Relaxed structures: Ga2Se2S

The amount of As in Ga2Se2S was varied, by putting it in place of one Se atom (site 1 of 4) in cells of 30 and 10 atoms. In each cell the atoms and the lattice relaxed.

As substituting for Se (site 1 of 4) in Ga2Se2S (P1), 8.33% As, spin-polarized, relaxed in PBE (GPAW):
30
Lattice="-1.1416 -5.8922 -6.268 -1.2648 5.9055 -6.2561 8.8461 -0.0982 -6.2808" pbc="T T T"
Se 6.564 0.859 -16.539
Se 5.469 -1.039 -13.419
S 2.196 0.974 -13.286
Se 5.406 2.78 -13.195
Ga 4.508 -3.025 -12.529
Ga 1.056 -0.952 -12.431
Se 4.354 0.917 -10.33
S 4.496 -3.023 -10.154
Se 7.93 -0.997 -10.081
S 7.793 2.848 -10.118
S 1.067 2.958 -10.105
Se 4.539 4.943 -10.092
As 1.438 -0.927 -10
Ga 3.272 -4.913 -9.387
Ga 6.772 -3.091 -9.423
Ga 0.131 -2.931 -9.401
Ga -0.037 0.94 -9.386
Ga 6.555 0.958 -9.401
Ga 3.331 2.881 -9.413
Se 3.272 -0.998 -7.134
S 6.723 0.893 -7.033
S 0.024 0.996 -6.983
Se -0.043 4.963 -7.048
Se -0.056 -3.078 -6.895
Se 3.259 2.798 -6.942
Ga 5.508 -1.014 -6.309
Ga -1.157 -0.934 -6.278
Ga 2.341 -2.999 -6.22
Ga -1.035 2.954 -6.202
Se 2.184 0.872 -3.922

As substituting for Se (site 1 of 4) in Ga2Se2S (P1), 25% As, spin-polarized, relaxed in PBE (GPAW):
10
Lattice="-2.2455 0.0201 6.3116 6.5674 -0.1491 -0.1633 3.1535 5.8524 -0.1062" pbc="T T T"
Ga 3.372 2.839 -0.052
Ga 6.582 4.839 -0.146
Se -0.082 0.925 2.225
S 3.292 2.894 2.299
As 6.867 4.877 2.336
Ga 5.593 2.83 2.956
Ga 2.199 0.883 3.057
S 2.257 0.956 5.442
Se 5.326 2.68 5.423
Se 2.041 4.898 5.387
